Relaxed structures: Hf4Zr3N7

A uniaxial stress strained Hf4Zr3N7 along [0001]. Positive strain is tensile. Indices refer to the conventional cell of the ordered crystal (R-3m). On the cubic axes of the simpler crystal in which Zr and Hf aren't told apart, [0001] is of the type <111>. The atoms and the rest of the lattice relaxed, so that the only stress is the imposed one.

Hf4Zr3N7 (R-3m), -1% uniaxial strain along [0001], relaxed in PBEsol (VASP):
{"group": "R-3m", "cell": {"a": 3.203, "c": 54.28}, "sites": [["Hf", "6c", 0, 0, 0.0716], ["Hf", "6c", 0, 0, 0.2141], ["N", "3a", 0, 0, 0], ["N", "6c", 0, 0, 0.1419], ["N", "6c", 0, 0, 0.2845], ["N", "6c", 0, 0, 0.4287], ["Zr", "3b", 0, 0, 0.5], ["Zr", "6c", 0, 0, 0.3573]]}

Hf4Zr3N7 (R-3m), -0.5% uniaxial strain along [0001], relaxed in PBEsol (VASP):
{"group": "R-3m", "cell": {"a": 3.199, "c": 54.554}, "sites": [["Hf", "6c", 0, 0, 0.0716], ["Hf", "6c", 0, 0, 0.2141], ["N", "3a", 0, 0, 0], ["N", "6c", 0, 0, 0.1418], ["N", "6c", 0, 0, 0.2845], ["N", "6c", 0, 0, 0.4287], ["Zr", "3b", 0, 0, 0.5], ["Zr", "6c", 0, 0, 0.3573]]}

Hf4Zr3N7 (R-3m), +0.5% uniaxial strain along [0001], relaxed in PBEsol (VASP):
{"group": "R-3m", "cell": {"a": 3.189, "c": 55.102}, "sites": [["Hf", "6c", 0, 0, 0.0716], ["Hf", "6c", 0, 0, 0.2141], ["N", "3a", 0, 0, 0], ["N", "6c", 0, 0, 0.1418], ["N", "6c", 0, 0, 0.2844], ["N", "6c", 0, 0, 0.4287], ["Zr", "3b", 0, 0, 0.5], ["Zr", "6c", 0, 0, 0.3573]]}

Hf4Zr3N7 (R-3m), +1% uniaxial strain along [0001], relaxed in PBEsol (VASP):
{"group": "R-3m", "cell": {"a": 3.185, "c": 55.376}, "sites": [["Hf", "6c", 0, 0, 0.0716], ["Hf", "6c", 0, 0, 0.2141], ["N", "3a", 0, 0, 0], ["N", "6c", 0, 0, 0.1418], ["N", "6c", 0, 0, 0.2844], ["N", "6c", 0, 0, 0.4287], ["Zr", "3b", 0, 0, 0.5], ["Zr", "6c", 0, 0, 0.3573]]}

Hf4Zr3N7 (R-3m), +1% uniaxial strain along [0001], other dimensions held, relaxed in PBEsol (VASP):
{"group": "R-3m", "cell": {"a": 3.194, "c": 55.376}, "sites": [["Hf", "6c", 0, 0, 0.0716], ["Hf", "6c", 0, 0, 0.2141], ["N", "3a", 0, 0, 0], ["N", "6c", 0, 0, 0.1418], ["N", "6c", 0, 0, 0.2844], ["N", "6c", 0, 0, 0.4287], ["Zr", "3b", 0, 0, 0.5], ["Zr", "6c", 0, 0, 0.3573]]}
